Relaxed structures from a DFT study of interstitial P in SiO2 (P3221)

They can include metastable forms and reference structures, such as a clean host or a free molecule. Learned potentials proposed many of the starting structures, and made any amorphous part.

A periodic cell (O48PSi24, charge +1), relaxed in r2SCAN:
73
Lattice="-4.9196 -8.521 0 -9.8392 0 0 0 0 -10.8317" pbc="T T T"
Si -10.936 -2.039 -10.771
Si -5.954 -2.036 -10.765
Si -8.691 -6.205 -10.734
O -12.187 -5.919 -10.337
O -9.419 -1.912 -10.23
O -7.269 -5.835 -10.089
O -4.486 -1.778 -10.147
O -4.807 -6.596 -9.815
O -9.736 -6.678 -9.618
O -6.97 -2.542 -9.616
O -1.99 -2.462 -9.509
Si -11.237 -6.41 -9.112
Si -6.194 -6.391 -9.028
Si -8.459 -2.372 -9.002
Si -3.492 -2.312 -8.984
O -11.816 -7.803 -8.552
O -3.978 -3.775 -8.503
O -6.689 -7.79 -8.389
O -8.998 -3.757 -8.354
O -11.141 -5.305 -7.93
O -6.026 -5.298 -7.843
O -8.41 -1.264 -7.808
O -3.453 -1.247 -7.774
Si -12.481 -8.515 -7.276
Si -10.05 -4.323 -7.251
Si -4.955 -4.227 -7.305
Si -2.559 -0.027 -7.201
O -5.633 -2.852 -6.779
O -10.843 -3.086 -6.591
O -8.579 -7.565 -6.544
O -13.448 -7.466 -6.52
O -6.37 -0.418 -6.241
O -9.244 -5.092 -6.067
O -4.137 -4.884 -6.08
O -1.459 -0.548 -6.116
Si -5.538 -1.669 -5.692
Si -10.779 -1.938 -5.47
Si -8.769 -6.475 -5.389
Si -3.667 -6.281 -5.433
O -4.099 -1.405 -5.03
O -9.289 -1.844 -4.801
O -7.312 -6.344 -4.698
O -12.093 -6.034 -4.724
P -7.028 -3.674 -4.447
O -4.719 -6.708 -4.273
O -6.297 -2.252 -4.338
O -9.739 -6.901 -4.174
O -1.869 -2.342 -4.21
Si -3.336 -1.97 -3.701
Si -6.14 -6.398 -3.639
Si -11.204 -6.671 -3.536
Si -8.732 -2.611 -3.465
O -6.127 -4.761 -3.095
O -11.796 -8.086 -3.043
O -9.674 -3.823 -3.029
O -3.996 -3.291 -3.027
O -3.29 -0.816 -2.594
O -6.397 -7.376 -2.424
O -8.412 -1.553 -2.295
O -11.22 -5.682 -2.247
Si -4.967 -4.08 -2.031
Si -7.578 -0.259 -1.765
Si -10.366 -4.421 -1.71
Si -7.415 -8.35 -1.614
O -4.25 -5.262 -1.254
O -5.852 -3.188 -1.071
O -13.473 -7.749 -1.014
O -11.184 -3.203 -1.047
O -8.529 -7.427 -0.935
O -9.232 -4.893 -0.665
O -6.463 -0.714 -0.689
O -1.597 -0.634 -0.552
Si -3.752 -6.381 -0.178

A periodic cell (O108PSi54, charge +1), relaxed in r2SCAN:
163
Lattice="7.3794 -4.2605 -10.8317 0 8.521 -10.8317 7.3794 4.2605 10.8317" pbc="T T T"
O 9.103 5.714 -17.6
O 5.64 3.492 -16.847
O 7.572 2.127 -15.667
P 7.621 4.936 -15.251
O 8.404 6.32 -15.189
Si 8.668 2.115 -14.512
Si 11.421 6.482 -14.535
Si 5.954 6.024 -14.208
O 10.733 5.131 -13.964
O 8.599 3.697 -13.87
O 5.048 4.869 -13.611
O 8.352 1.069 -13.358
O 6.364 7.175 -13.172
Si 9.75 4.463 -12.883
Si 7.288 0.149 -12.54
Si 4.317 4.117 -12.395
O 8.831 5.471 -12.058
O 6.204 1.131 -11.867
O 10.535 3.448 -11.939
O 3.381 5.193 -11.666
O 3.164 7.803 -11.497
O 8.237 7.927 -11.476
O 8.128 -0.639 -11.421
O 5.455 3.607 -11.376
O 13.091 7.899 -11.404
Si 8.701 6.53 -10.83
Si 6.111 2.283 -10.741
Si 3.607 6.476 -10.699
O 7.591 2.668 -10.221
O 5.15 6.636 -10.246
O 10.152 6.705 -10.17
O 10.064 1.942 -9.806
O 7.72 -2.57 -9.658
O 7.638 5.985 -9.745
O 12.614 5.972 -9.657
O 5.202 1.752 -9.524
O 2.727 6.185 -9.378
Si 8.626 2.106 -9.116
Si 6.179 6.2 -9.073
Si 3.703 1.963 -8.966
Si 11.158 6.213 -9.007
Si 6.302 -2.29 -8.941
Si 1.212 6.388 -8.875
O 8.101 0.676 -8.581
O 3.378 9.058 -8.521
O 5.666 4.837 -8.377
O 10.636 4.828 -8.375
O 8.173 9.067 -8.415
O 13.132 9.123 -8.281
O 8.726 3.108 -7.857
O 6.261 7.347 -7.931
O 11.209 7.356 -7.871
O 3.735 3.117 -7.829
O 1.244 7.602 -7.8
O 6.487 -1.209 -7.746
Si 7.347 0.075 -7.289
Si 7.211 8.468 -7.263
Si 2.404 8.612 -7.314
Si 4.724 4.236 -7.205
Si 9.692 4.224 -7.208
Si 12.145 8.467 -7.184
O 6.383 1.148 -6.587
O 11.266 1.097 -6.574
O 8.771 5.383 -6.579
O 6.3 9.64 -6.626
O 13.374 5.179 -6.478
O 3.818 5.401 -6.543
O 11.223 9.602 -6.51
O 8.495 -0.332 -6.2
O 5.665 3.609 -6.052
O 3.248 7.947 -6.111
O 8.123 7.857 -6.077
O 3.264 -0.677 -6.039
O 10.609 3.583 -6.047
Si 9.243 -1.637 -5.682
Si 3.792 -2.041 -5.368
Si 1.302 2.212 -5.444
Si 6.235 2.244 -5.41
Si 11.149 2.207 -5.404
Si 13.422 6.332 -5.362
Si 8.655 6.49 -5.414
Si 3.781 6.578 -5.448
O 10.687 -1.433 -5.03
O 2.762 2.47 -4.806
O 5.23 6.842 -4.808
O 5.278 -1.853 -4.71
O 7.661 2.53 -4.707
O 12.599 2.468 -4.748
O 10.092 6.73 -4.719
O 5.211 1.665 -4.301
O 10.126 1.694 -4.259
O 7.644 5.981 -4.264
O 2.767 6.161 -4.243
O 10.215 10.279 -4.153
O 5.528 10.427 -4.213
O 12.506 6.046 -4.069
Si 3.758 1.919 -3.65
Si 8.67 1.921 -3.598
Si 13.682 2.106 -3.607
Si 6.191 6.273 -3.635
Si 8.703 10.518 -3.648
Si 10.994 6.159 -3.509
O 8.104 0.502 -3.063
O 5.597 4.894 -3.059
O 3.224 0.541 -2.998
O 10.518 4.703 -3.006
O 8.116 9.144 -3.042
O 13.216 0.833 -2.753
O 13.878 3.407 -2.675
O 11.338 -0.972 -2.51
O 3.854 3.02 -2.472
O 6.271 7.375 -2.457
O 8.66 11.643 -2.487
O 8.768 2.919 -2.324
O 10.896 7.148 -2.226
Si 4.791 4.175 -1.859
Si 7.252 -0.089 -1.823
Si 2.264 -0.04 -1.828
Si 9.654 4.138 -1.754
Si 7.235 8.516 -1.841
Si 12.232 0.109 -1.715
O 6.3 1.043 -1.194
O 1.385 1.149 -1.187
O 8.711 5.305 -1.174
O 6.332 9.661 -1.15
O 3.836 5.221 -1.109
O 11.248 1.183 -1.049
O 5.85 3.583 -0.797
O 8.202 7.857 -0.727
O 10.633 3.653 -0.557
Si 3.719 6.507 -0.164
Si 6.31 2.221 -0.08
Si 8.663 6.467 -0.053
Si 1.317 2.236 0.004
Si 6.241 10.764 0.025
Si 11.187 2.295 0.118
O 5.148 6.867 0.504
O 7.765 2.426 0.587
O 2.784 2.489 0.625
O 10.1 6.678 0.661
O 7.686 11.038 0.682
O 12.647 2.532 0.77
O 5.292 1.819 1.103
O 7.594 6.024 1.07
O 10.207 1.753 1.277
Si 3.833 1.985 1.743
Si 6.13 6.295 1.669
Si 8.703 1.944 1.815
O 5.566 4.909 2.268
O 10.608 4.815 2.48
O 8.021 9.311 2.635
O 6.241 7.361 2.87
O 3.873 3.061 2.961
O 8.72 3.053 2.995
Si 4.813 4.252 3.537
Si 9.676 4.182 3.636
Si 7.092 8.473 3.651
O 8.747 5.346 4.241
O 5.879 3.668 4.609
O 8.069 7.83 4.767
Si 6.396 2.305 5.3
O 7.891 2.495 5.872
O 7.712 5.959 6.567

A periodic cell (O48PSi24, charge +1), relaxed in r2SCAN:
73
Lattice="-4.9196 -8.521 0 -9.8392 0 0 0 0 -10.8317" pbc="T T T"
Si -13.249 -6.104 -10.789
Si -1.192 -1.98 -10.825
Si -5.97 -1.66 -10.724
O -7.012 -6.045 -10.594
O -9.543 -1.775 -10.249
O -11.847 -6.046 -10.021
O -4.601 -1.415 -9.936
O -4.588 -6.618 -9.801
O -7.043 -2.42 -9.785
O -9.36 -6.911 -9.647
O -2.178 -2.386 -9.615
Si -6.054 -6.441 -9.201
Si -8.501 -2.249 -9.109
Si -10.799 -6.611 -8.93
Si -3.595 -2.126 -8.895
O -6.602 -7.792 -8.522
O -8.955 -3.658 -8.474
O -11.314 -8.016 -8.333
O -4.178 -3.517 -8.323
O -6.14 -5.226 -8.153
O -8.433 -1.138 -7.945
O -10.654 -5.506 -7.765
O -3.439 -1.084 -7.684
Si -5.218 -4.198 -7.288
Si -7.496 -0.021 -7.269
Si -7.386 -8.42 -7.223
Si -9.812 -4.233 -7.228
O -13.356 -7.3 -6.858
O -8.257 -7.247 -6.559
O -10.773 -3.082 -6.631
O -6.165 -3.095 -6.595
O -4.42 -4.982 -6.119
O -1.47 -0.548 -6.121
O -8.824 -4.731 -6.04
O -6.747 -0.618 -5.969
Si -3.721 -6.335 -5.587
Si -8.462 -6.159 -5.391
Si -10.972 -1.993 -5.448
Si -6.201 -2.02 -5.378
O -12.151 -6.024 -4.881
O -4.722 -1.839 -4.771
O -7.072 -6.04 -4.56
O -9.624 -1.767 -4.599
O -4.67 -7.122 -4.524
O -2.274 -2.581 -4.454
O -9.622 -6.642 -4.394
O -7.148 -2.517 -4.167
Si -6.067 -7.022 -3.772
Si -11.081 -6.443 -3.748
Si -3.685 -2.429 -3.695
Si -8.563 -2.192 -3.468
O -6.795 -8.375 -3.3
O -11.468 -7.835 -3.028
O -4.222 -3.825 -3.011
O -11.059 -5.255 -2.651
O -9.035 -3.547 -2.731
O -3.585 -1.45 -2.404
O -8.412 -1.016 -2.356
O -5.727 -6.353 -2.302
Si -2.68 -0.224 -1.925
Si -12.381 -8.351 -1.801
Si -10.14 -4.255 -1.801
P -6.639 -5.263 -1.61
Si -4.822 -3.961 -1.502
O -8.518 -7.525 -1.338
O -13.215 -7.101 -1.218
O -11.068 -3.138 -1.119
O -5.593 -2.618 -1.121
O -1.678 -0.613 -0.718
O -9.393 -5.086 -0.628
O -3.773 -4.597 -0.461
O -6.557 -0.314 -0.541
Si -8.644 -6.422 -0.163

A periodic cell (O108PSi54, charge +1), relaxed in r2SCAN:
163
Lattice="7.3794 -4.2605 -10.8317 0 8.521 -10.8317 7.3794 4.2605 10.8317" pbc="T T T"
O 8.699 5.368 -17.382
O 5.944 3.733 -16.755
Si 6.271 2.245 -16.22
O 7.73 2.31 -15.513
O 7.619 6.133 -15.107
Si 8.732 1.421 -14.631
Si 11.078 6.216 -14.466
Si 6.215 6.348 -14.343
O 8.028 0.109 -14.038
O 10.489 4.848 -13.785
O 5.708 4.934 -13.726
O 11.18 7.29 -13.267
O 9.043 2.28 -13.238
O 6.405 7.354 -13.092
Si 7.131 -0.237 -12.715
Si 4.639 4.282 -12.691
P 8.095 3.336 -12.553
Si 9.906 4.614 -12.295
O 6.257 1.029 -12.179
O 3.749 5.436 -12.02
O 9.27 5.963 -11.764
O 13.139 7.896 -11.588
O 8.108 -0.658 -11.5
O 5.42 3.498 -11.498
O 10.93 3.817 -11.357
O 3.22 7.926 -11.429
O 8.18 8.259 -11.31
Si 6.107 2.134 -11.008
Si 3.742 6.527 -10.824
O 7.702 2.506 -10.57
Si 8.822 6.972 -10.596
O 5.228 6.72 -10.23
O 10.126 1.82 -9.834
O 10.164 7.289 -9.778
O 5.309 1.602 -9.72
O 7.744 6.2 -9.675
O 12.56 6.154 -9.685
O 7.693 -2.501 -9.647
O 2.763 6.016 -9.646
Si 8.666 2.061 -9.225
Si 3.839 1.923 -9.072
Si 6.255 6.3 -9.057
Si 6.226 -2.263 -9.03
Si 1.29 6.246 -9.034
Si 11.201 6.437 -8.871
O 8.06 0.742 -8.542
O 5.866 4.846 -8.474
O 10.579 5.01 -8.441
O 8.126 9.165 -8.403
O 3.222 9.113 -8.323
O 13.145 9.147 -8.322
O 8.667 3.259 -8.157
O 3.969 3.094 -7.974
O 6.27 -1.081 -7.929
O 1.327 7.35 -7.856
O 6.232 7.409 -7.881
O 11.435 7.32 -7.549
Si 9.6 4.32 -7.356
Si 7.218 0.063 -7.312
Si 4.876 4.26 -7.336
Si 2.259 8.48 -7.183
Si 7.178 8.554 -7.245
Si 12.323 8.569 -7.061
O 3.949 5.463 -6.8
O 11.198 1.154 -6.675
O 8.635 5.42 -6.684
O 6.298 1.178 -6.604
O 13.682 5.427 -6.592
O 6.246 9.695 -6.6
O 11.389 9.722 -6.452
O 8.206 -0.595 -6.208
O 10.476 3.604 -6.201
O 5.72 3.678 -6.089
O 8.115 7.924 -6.087
O 3.213 -0.592 -6.018
O 0.802 3.682 -6.037
O 3.126 7.805 -5.986
Si 8.641 -1.964 -5.46
Si 11.073 2.27 -5.515
Si 3.763 6.403 -5.503
Si 8.626 6.516 -5.494
Si 1.264 2.253 -5.424
Si 6.205 2.289 -5.429
Si 3.767 -1.933 -5.323
O 10.112 6.688 -4.905
O 10.099 -1.765 -4.795
O 7.658 2.519 -4.78
O 12.513 2.554 -4.831
O 2.684 2.478 -4.708
O 5.142 6.694 -4.729
O 5.149 -1.588 -4.567
O 2.778 5.576 -4.494
O 10.101 1.736 -4.34
O 5.18 1.799 -4.284
O 7.655 6.021 -4.308
O 12.577 6.042 -4.279
O 5.149 10.176 -4.261
O 10.097 10.269 -4.247
Si 13.484 1.909 -3.707
Si 11.088 6.276 -3.698
Si 3.743 2.014 -3.582
Si 8.674 1.999 -3.641
Si 6.217 6.22 -3.615
Si 8.651 10.5 -3.578
O 12.935 0.501 -3.155
O 8.144 0.622 -2.986
O 5.781 4.804 -2.976
O 10.607 4.918 -2.983
O 3.268 0.622 -2.924
O 8.159 9.119 -2.913
O 11.088 7.482 -2.621
O 8.782 3.1 -2.469
O 13.521 2.872 -2.392
O 3.816 3.156 -2.431
O 6.304 7.328 -2.438
O 8.748 11.636 -2.434
Si 12.12 -0.05 -1.872
Si 2.302 -0.004 -1.79
Si 4.793 4.282 -1.809
Si 9.702 4.25 -1.825
Si 7.225 8.472 -1.765
Si 7.24 0.115 -1.747
O 1.344 1.135 -1.174
O 11.197 1.089 -1.196
O 6.239 1.266 -1.226
O 3.946 5.539 -1.249
O 8.739 5.351 -1.145
O 6.272 9.597 -1.109
O 10.68 3.626 -0.698
O 5.623 3.698 -0.555
O 8.168 7.846 -0.608
Si 1.297 2.235 0.002
Si 11.141 2.223 -0.043
Si 6.178 2.3 0.02
Si 8.722 6.47 0.018
Si 3.911 6.576 -0.019
Si 6.228 10.798 -0.024
O 12.6 2.418 0.615
O 2.754 2.469 0.647
O 10.226 6.669 0.58
O 7.689 11.018 0.62
O 7.638 2.548 0.652
O 5.323 6.676 0.715
O 10.105 1.793 1.12
O 5.203 1.705 1.165
O 7.787 5.985 1.245
Si 3.75 1.955 1.82
Si 8.661 2.029 1.79
Si 6.32 6.184 1.883
O 8.137 9.114 2.418
O 5.796 4.797 2.508
O 10.678 4.842 2.455
O 3.829 3.101 2.956
O 8.761 3.124 2.974
O 6.322 7.323 3.032
Si 4.768 4.227 3.62
Si 9.697 4.269 3.611
Si 7.232 8.519 3.614
O 8.772 5.448 4.202
O 5.617 3.629 4.855
Si 6.165 2.233 5.449
O 7.613 2.459 6.112
O 7.566 5.968 6.48

A periodic cell (O48PSi24, charge +3), relaxed in r2SCAN:
73
Lattice="-4.9196 -8.521 0 -9.8392 0 0 0 0 -10.8317" pbc="T T T"
O -12.128 -5.796 -10.292
O -4.773 -1.807 -10.294
O -9.746 -1.55 -10.128
O -9.742 -6.908 -10.04
O -4.691 -6.716 -9.894
O -7.278 -6.161 -9.949
O -2.301 -2.442 -9.66
O -7.248 -2.186 -9.54
Si -11.097 -6.514 -9.29
Si -6.033 -6.55 -9.066
Si -3.816 -2.37 -9.141
Si -8.753 -2.091 -9.008
O -11.72 -7.893 -8.678
O -4.288 -3.803 -8.568
O -9.2 -3.442 -8.3
O -6.233 -8.073 -8.246
O -10.808 -5.547 -8.031
O -3.955 -1.365 -7.844
O -8.807 -0.871 -7.762
O -5.885 -5.645 -7.741
Si -12.411 -8.398 -7.348
Si -9.922 -4.455 -7.279
Si -5.026 -4.367 -7.253
P -5.516 -8.388 -6.931
O -6.016 -3.267 -6.589
O -13.168 -7.229 -6.548
Si -3.538 -0.781 -6.459
O -6.493 -0.687 -6.384
O -8.602 -7.747 -6.312
O -8.799 -5.13 -6.345
O -10.927 -3.596 -6.34
O -1.881 -1.132 -6.224
O -3.963 -4.754 -6.1
Si -6.109 -2.033 -5.598
Si -8.424 -6.377 -5.415
Si -13.243 -6.08 -5.368
Si -10.994 -2.414 -5.302
O -4.417 -1.638 -5.181
O -6.877 -6.285 -4.985
O -11.786 -5.855 -4.757
O -9.572 -1.837 -4.849
O -7.02 -2.311 -4.326
O -4.424 -6.605 -4.239
O -9.361 -6.566 -4.135
O -2.224 -2.637 -4.141
Si -5.934 -6.499 -3.67
Si -8.5 -2.166 -3.631
Si -3.662 -2.131 -3.631
Si -10.85 -6.394 -3.538
O -6.35 -7.895 -2.971
O -11.408 -7.814 -3.02
O -4.544 -3.292 -3.042
O -8.991 -3.524 -2.93
O -3.584 -0.829 -2.738
O -6.135 -5.28 -2.632
O -8.486 -0.948 -2.605
O -10.835 -5.315 -2.347
Si -12.456 -8.361 -1.911
Si -7.493 -8.356 -1.923
Si -5.35 -4.101 -1.864
Si -9.922 -4.134 -1.735
O -13.382 -7.161 -1.37
O -8.317 -7.086 -1.398
O -10.919 -3 -1.163
O -6.365 -3.096 -1.107
O -4.306 -4.708 -0.79
O -1.928 -0.574 -0.652
O -6.723 -0.511 -0.688
O -9 -4.711 -0.528
Si -3.695 -6.078 -0.19
Si -8.586 -6.21 -0.078
Si -6.29 -1.897 -0.006
Si -1.319 -1.912 -0.005

A periodic cell (O108PSi54, charge -2, atomic moments summing to 0.5 μB), relaxed in r2SCAN:
163
Lattice="7.3794 -4.2605 -10.8317 0 8.521 -10.8317 7.3794 4.2605 10.8317" pbc="T T T"
O 8.894 5.477 -17.682
O 5.643 3.625 -16.882
Si 6.237 2.268 -16.267
Si 8.575 6.327 -16.333
O 7.688 2.481 -15.603
O 9.992 6.597 -15.583
O 7.482 5.482 -15.542
Si 6.316 6.118 -14.467
Si 8.691 2.035 -14.425
Si 11.051 6.257 -14.431
O 5.72 4.681 -13.861
O 8.191 0.644 -13.768
O 10.641 4.902 -13.663
O 7.508 6.912 -13.64
O 11.151 7.458 -13.354
O 8.75 3.14 -13.251
P 5.191 7.456 -12.87
Si 7.228 0.033 -12.622
Si 4.772 4.201 -12.649
Si 9.662 4.271 -12.546
O 6.265 1.162 -11.998
O 3.733 5.229 -11.979
O 8.734 5.344 -11.824
O 13.023 7.892 -11.501
O 8.134 -0.558 -11.418
O 5.717 3.647 -11.436
O 10.602 3.619 -11.4
O 8.13 7.959 -11.414
O 2.869 7.942 -11.333
Si 3.85 6.61 -11.048
Si 8.63 -1.974 -10.816
Si 11.14 2.244 -10.782
Si 6.231 2.265 -10.812
Si 13.584 6.532 -10.836
Si 8.632 6.579 -10.791
O 7.705 2.432 -10.174
O 10.115 6.824 -10.173
O 5.125 6.785 -10.021
O 2.797 5.982 -9.842
O 12.571 6.031 -9.679
O 7.661 -2.461 -9.621
O 10.158 1.719 -9.606
O 5.244 1.756 -9.633
O 7.658 6.072 -9.596
Si 1.399 6.248 -9.151
Si 6.193 -2.241 -9.003
Si 3.775 1.998 -9.015
Si 8.686 1.96 -8.98
Si 6.187 6.266 -8.964
Si 11.114 6.284 -9.038
O 3.419 9.076 -8.468
O 10.587 4.89 -8.417
O 8.136 9.16 -8.359
O 13.04 9.162 -8.361
O 8.171 0.598 -8.295
O 5.736 4.847 -8.324
O 1.492 7.341 -7.95
O 6.218 -1.092 -7.873
O 8.736 3.119 -7.852
O 11.189 7.375 -7.852
O 3.815 3.111 -7.845
O 6.297 7.343 -7.757
Si 2.412 8.509 -7.339
Si 7.198 -0.029 -7.154
Si 4.75 4.256 -7.198
Si 9.676 4.274 -7.237
Si 7.221 8.522 -7.187
Si 12.101 8.535 -7.2
O 11.198 1.134 -6.603
O 3.812 5.41 -6.57
O 8.758 5.421 -6.573
O 13.734 5.45 -6.638
O 6.249 9.648 -6.566
O 11.125 9.661 -6.583
O 6.297 1.149 -6.519
O 0.827 3.686 -6.095
O 10.651 3.657 -6.106
O 3.268 7.931 -6.086
O 8.072 -0.729 -6.006
O 3.325 -0.577 -6.018
O 5.639 3.633 -6.004
O 8.188 7.935 -6.023
Si 3.823 -1.996 -5.402
Si 1.329 2.315 -5.416
Si 6.2 2.268 -5.357
Si 11.134 2.268 -5.442
Si 8.706 6.537 -5.404
Si 3.769 6.551 -5.426
O 5.324 -1.878 -4.899
O 12.595 2.5 -4.795
O 10.167 6.744 -4.761
O 5.235 6.77 -4.786
O 2.767 2.582 -4.741
O 7.654 2.589 -4.748
O 10.118 1.823 -4.282
O 12.621 5.945 -4.301
O 5.14 10.292 -4.256
O 5.182 1.75 -4.211
O 7.695 6.032 -4.248
O 2.775 6.081 -4.242
O 10.144 10.348 -4.247
Si 3.736 2.035 -3.561
Si 8.658 2.025 -3.598
Si 13.602 2.031 -3.621
Si 11.183 6.2 -3.619
Si 6.234 6.279 -3.615
Si 8.672 10.553 -3.635
O 8.154 0.655 -3.022
O 13.084 0.657 -2.961
O 10.651 4.803 -3.012
O 5.702 4.911 -2.961
O 8.181 9.166 -2.968
O 3.08 0.72 -2.912
O 13.679 3.159 -2.465
O 6.307 7.407 -2.462
O 8.626 11.709 -2.512
O 3.855 3.147 -2.398
O 8.757 3.143 -2.431
O 11.249 7.24 -2.399
Si 7.197 -0.135 -1.909
Si 12.109 0.026 -1.831
Si 2.128 0.058 -1.774
Si 4.794 4.294 -1.772
Si 9.706 4.268 -1.813
Si 7.244 8.546 -1.809
O 6.611 1.366 -1.263
O 1.168 1.23 -1.205
O 11.194 1.178 -1.17
O 8.792 5.45 -1.202
O 6.286 9.667 -1.164
O 3.823 5.42 -1.143
O 10.619 3.673 -0.616
O 5.746 3.751 -0.596
O 8.168 7.92 -0.644
Si 6.342 2.331 -0.055
Si 11.122 2.275 0.011
Si 8.714 6.543 -0.016
O 2.746 2.44 0.595
O 12.59 2.498 0.638
O 10.167 6.749 0.64
O 7.65 11.047 0.635
O 5.23 6.749 0.665
O 7.697 2.661 0.773
O 5.265 1.76 1.022
O 7.708 6.029 1.142
O 10.136 1.777 1.189
Si 3.829 1.964 1.708
Si 6.262 6.268 1.808
Si 8.689 2.029 1.864
O 8.217 9.14 2.369
O 5.756 4.899 2.483
O 10.63 4.871 2.452
O 3.888 3.109 2.857
O 6.341 7.406 2.951
O 8.812 3.089 3.081
Si 4.761 4.252 3.579
Si 7.29 8.567 3.553
Si 9.742 4.266 3.662
O 8.809 5.429 4.281
O 5.655 3.63 4.773
Si 6.165 2.247 5.424
O 7.64 2.467 6.031
O 7.679 6.076 6.558

A periodic cell (O108PSi54, charge -2, atomic moments summing to 0.6 μB), relaxed in r2SCAN:
163
Lattice="7.3794 -4.2605 -10.8317 0 8.521 -10.8317 7.3794 4.2605 10.8317" pbc="T T T"
O 8.822 5.42 -17.456
O 6.018 3.791 -17.201
Si 6.376 2.465 -16.364
O 7.861 2.613 -15.742
O 7.726 5.99 -15.111
Si 8.742 2.058 -14.509
Si 11.185 6.287 -14.459
Si 6.283 6.258 -14.441
O 8.125 0.698 -13.909
O 5.739 4.903 -13.776
O 10.691 4.889 -13.822
O 8.784 3.156 -13.325
O 6.366 7.36 -13.266
O 11.213 7.407 -13.292
Si 7.276 0.033 -12.707
Si 9.732 4.285 -12.668
Si 4.763 4.304 -12.633
O 8.814 5.454 -12.054
O 6.372 1.146 -11.975
O 3.863 5.473 -11.986
O 8.295 -0.572 -11.603
O 5.675 3.633 -11.482
O 10.637 3.651 -11.499
O 8.238 7.935 -11.476
O 3.208 7.933 -11.438
O 13.016 7.883 -11.405
Si 6.235 2.274 -10.821
Si 11.118 2.301 -10.761
Si 8.706 6.521 -10.838
Si 13.559 6.489 -10.8
Si 3.753 6.555 -10.799
O 7.648 2.581 -10.12
O 10.132 6.724 -10.132
O 5.187 6.8 -10.136
O 7.638 -2.373 -9.776
O 7.607 5.978 -9.805
O 5.195 1.735 -9.703
O 2.729 6.009 -9.673
O 12.571 5.951 -9.657
O 10.096 1.891 -9.59
Si 6.177 -2.146 -9.143
Si 3.74 1.954 -9.049
Si 1.28 6.234 -9.007
Si 6.23 6.229 -9.026
Si 8.65 2.157 -8.903
Si 11.121 6.197 -8.949
O 12.987 9.237 -8.607
O 3.232 9.021 -8.474
O 5.669 4.832 -8.437
O 8.143 0.71 -8.35
O 10.665 4.845 -8.274
O 8.204 9.046 -8.279
O 6.287 -1.107 -7.916
O 3.798 3.091 -7.898
O 6.285 7.326 -7.861
O 11.293 7.391 -7.867
O 1.351 7.355 -7.844
O 8.634 3.236 -7.729
Si 4.748 4.232 -7.259
Si 12.223 8.578 -7.347
Si 7.213 0.024 -7.233
Si 2.328 8.486 -7.242
O 8.687 5.795 -7.105
Si 7.259 8.383 -7.117
Si 9.674 4.345 -6.986
O 6.21 1.096 -6.568
O 10.894 3.208 -6.557
O 3.825 5.384 -6.602
O 6.273 9.568 -6.583
O 11.322 9.676 -6.583
O 13.709 5.429 -6.506
O 11.149 0.698 -6.354
O 8.139 -0.636 -6.082
O 5.66 3.612 -6.081
O 3.272 7.885 -6.081
O 3.258 -0.644 -6.031
O 0.777 3.619 -6.004
O 8.046 7.827 -5.867
Si 11.182 2.084 -5.501
Si 8.784 6.299 -5.506
Si 3.829 -2.017 -5.404
Si 8.711 -2 -5.446
Si 1.333 2.235 -5.397
Si 6.196 2.242 -5.429
Si 3.816 6.507 -5.437
O 9.505 4.703 -5.335
O 12.677 2.244 -4.853
O 10.147 7.082 -4.876
O 10.163 -1.765 -4.789
O 5.283 -1.734 -4.764
O 7.656 2.422 -4.815
O 2.785 2.516 -4.751
O 5.27 6.74 -4.813
O 10.14 1.798 -4.28
O 12.724 6.614 -4.324
O 5.27 10.34 -4.257
O 5.225 1.771 -4.225
O 2.843 6.02 -4.238
O 7.715 5.979 -4.239
O 10.237 10.251 -4.221
Si 11.182 6.544 -3.78
Si 8.678 1.984 -3.655
Si 13.656 1.929 -3.622
Si 3.78 2.025 -3.576
Si 6.285 6.264 -3.635
Si 8.762 10.453 -3.6
P 11.078 4.456 -3.284
O 8.239 0.539 -3.049
O 3.266 0.634 -2.944
O 13.157 0.597 -2.865
O 5.671 4.933 -2.926
O 8.246 9.119 -2.877
O 13.768 3.109 -2.512
O 6.287 7.413 -2.481
O 11.138 7.509 -2.461
O 8.791 11.627 -2.48
O 8.574 3.019 -2.407
O 3.849 3.134 -2.403
Si 2.306 -0.001 -1.812
Si 7.321 -0.007 -1.842
Si 12.14 0.009 -1.763
Si 9.539 4.19 -1.802
Si 4.787 4.286 -1.75
Si 7.227 8.513 -1.786
O 6.388 1.166 -1.253
O 1.349 1.141 -1.198
O 11.198 1.171 -1.155
O 8.618 5.391 -1.2
O 6.293 9.683 -1.178
O 3.834 5.373 -1.032
O 5.749 3.624 -0.619
O 8.09 7.876 -0.574
O 10.306 3.583 -0.485
Si 1.332 2.3 -0.072
Si 6.274 2.214 -0.033
Si 11.054 2.264 0.033
Si 8.611 6.464 0.006
O 2.776 2.457 0.625
O 12.532 2.664 0.564
O 10.086 6.67 0.63
O 7.691 2.39 0.713
O 5.208 6.816 0.686
O 7.642 10.995 0.677
O 5.221 1.616 1.035
O 10.171 1.646 1.244
O 7.628 5.963 1.191
Si 3.8 1.875 1.737
Si 8.701 1.892 1.881
Si 6.183 6.273 1.85
O 10.648 4.827 2.457
O 5.588 4.911 2.464
O 8.169 9.118 2.498
O 3.962 2.921 2.944
O 8.777 3.067 2.998
O 6.32 7.369 3.019
Si 4.811 4.108 3.629
Si 9.709 4.222 3.623
Si 7.225 8.52 3.67
O 8.8 5.396 4.253
O 5.917 3.559 4.667
Si 6.311 2.177 5.387
O 7.771 2.375 6.039
O 7.755 5.931 6.605
